NbMoCN (P-3m1)

This crystal was derived from NbMoN2 (P63/mmc; itself made from MoN by substitution) by making a 2 + 2 superlattice of N and C (0001) planes (on the ordered crystal's own axes).

Method
We optimised the atoms and lattice with plane-wave r2SCAN in VASP, keeping the symmetry. We then ran the hybrid HSE06 (VASP) on the result. For comparison we relaxed it with PBEsol (VASP).

Computing times, on virtual CPUs of a shared AMD EPYC server
Method | k-points | One run
r2SCAN (VASP) | 14×14×3 | not given
r2SCAN (GPAW) | 14×14×3 | 3.4 min on 8 CPUs
PBEsol (VASP) | 14×14×3 | not given
TPSS (Quantum ESPRESSO) | 14×14×3 | not given
TM (VASP) | 14×14×3 | not given
HSE06 (VASP) | 14×14×4 | not given
RPA@r2SCAN (VASP) | n/a | not given
PBEsol+DMFT (w2dynamics) | 14×14×4 | not given
One run is the wall time to compute the 8-atom cell from scratch, at fixed geometry with those k-points, plus any analysis of its bands, orbitals and charges, which differs between methods. HSE06 (VASP) takes its exact exchange from every second k-point along each axis. The RPA's time for a cell covers about twenty starts of its program, on the primitive cell and several k-meshes, which count as one run. DMFT's k-points and times are for primitive cells, which can have fewer atoms, and one run covers its bands and all the iterations of its loop.

The formation energy's elemental references include diamond-cubic C. HSE06 tends to make a metal's bands too wide and its moments too large, so a GGA is often nearer to measurement. The density of states is a broadened average over interpolated bands, and can be 20% or more from the value at the Fermi level itself.

Structure
The crystal is trigonal (P-3m1). Its primitive cell in JSON:
{"lattice_angstrom": [[2.9473, 0.0, 0.0], [-1.4737, 2.5525, 0.0], [0.0, 0.0, 11.4479]], "species": ["C", "C", "N", "N", "Nb", "Nb", "Mo", "Mo"], "fractional": [[0.3333, 0.6667, 0.378], [0.6667, 0.3333, 0.622], [0.6667, 0.3333, 0.8781], [0.3333, 0.6667, 0.1219], [0.0, 0.0, 0.2493], [0.0, 0.0, 0.7507], [0.0, 0.0, 0.5], [0.0, 0.0, 0.0]]}

Properties
Method | Formation energy (eV/atom) | Volume per atom (Å³) | Density of states within 0.4 eV of E_F (states/eV per atom)
r2SCAN | −0.533 | 10.77 | 0.51
HSE06 | n/a | n/a | 0.35
PBEsol | −0.555 | 10.53 | 0.53

It has no band gap in r2SCAN, and the states at the Fermi level are mainly Mo d and Nb d. It has none in HSE06 either. Dynamical mean-field theory (PBEsol+DMFT in w2dynamics; U = 3.7 eV and J = 0.53 eV on Mo d; U = 3.1 eV and J = 0.48 eV on Nb d; a static U of 6 eV on N p) describes the paramagnet at 600 K. Such results depend on U and J, and some true Mott insulators stay metals. The paramagnet is a Fermi liquid. It has a mass enhancement of 1.1 and no large unscreened d moment.

Stability
At 0 K, the machine-learned potential PET-OMat-S finds it unstable, with imaginary vibration in a supercell of 32 atoms (down to 156i cm⁻¹). The RPA's numerical error is about 5 meV per atom in a crystal with a clear gap and 15 in one without, or at times three times that, so it doesn't resolve smaller differences. In RPA@r2SCAN (VASP), at the r2SCAN geometry, this crystal's formation energy from the elements is −0.453 eV/atom.